Crystal record: CsCoS2 (Immm)

The starting structure is a calculated one, made by putting other elements into a structure from the Materials Project or the Crystallography Open Database and relaxing it with the learned potential PET-OMat.

The geometry is from r2SCAN (VASP, 450 eV cutoff) under symmetry constraints. Values from PBEsol (VASP) and the machine-learned potential PET-OMat-S follow a separate relaxation.

Computing times, on virtual CPUs of a shared Intel Xeon server
Method | k-points | One run
r2SCAN (VASP) | 9×9×9 | not given
r2SCAN (GPAW) | 9×9×9 | 36 min on 8 CPUs
PBEsol (VASP) | 9×9×9 | not given
PET-OMat-S | n/a | under 1 s on 1 CPU
PBEsol+DMFT (w2dynamics) | 6×6×6 | not given
One run is the wall time to compute the 8-atom cell from scratch, at fixed geometry with those k-points, plus any analysis of its bands, orbitals and charges, which differs between methods. DMFT's k-points and times are for primitive cells, which can have fewer atoms, and one run covers its bands and all the iterations of its loop.

r2SCAN tends to overstate a metal's moments. The formation energy's elemental references include the S8 molecule. The density of states is a broadened average over interpolated bands, and can be 20% or more from the value at the Fermi level itself. Bulk CsCoS2 was computed with parallel spins. At its relaxed geometry under PBEsol, one antiparallel start ends about 20 meV per magnetic atom higher, and no other order was tried. That test may not hold for r2SCAN, which finds much larger moments.

Orthorhombic, Immm (No. 71), with a = 5.369 Å, b = 7.181 Å, c = 12.138 Å
S 4g (0, 0.246, 0), 4j (1/2, 0, 0.1450)
Co 4e (0.248, 0, 0)
Cs 4i (0, 0, 0.3306)

At 0 K, PET-OMat-S finds no imaginary vibration in a supercell of 64 atoms.

Formation energy (eV/atom): r2SCAN gives −0.865, PBEsol gives −0.744, PET-OMat-S gives −0.724
Spin moment per atom (μB): r2SCAN gives 0.93, PBEsol gives 0.14
Volume per atom (Å³): r2SCAN gives 29.25, PBEsol gives 25.78, PET-OMat-S gives 28.80
Bulk modulus (GPa): PET-OMat-S gives 18
Density of states at E_F (states/eV per atom): r2SCAN gives 0.42, PBEsol gives 0.68

It has no band gap in r2SCAN, and the states at the Fermi level are mainly Co d and S p. Local-orbital PBEsol in the program SIESTA disagrees on the density of states at E_F, giving 0.89 states/eV per atom. Dynamical mean-field theory (PBEsol+DMFT in w2dynamics; U = 7.3 eV and J = 0.88 eV on Co d; a static U of 3 eV on S p) describes the paramagnet at 600 K. Such results depend on U and J, and some true Mott insulators stay metals. The paramagnet is a Fermi liquid. It has a mass enhancement of 1.6 and no large unscreened d moment.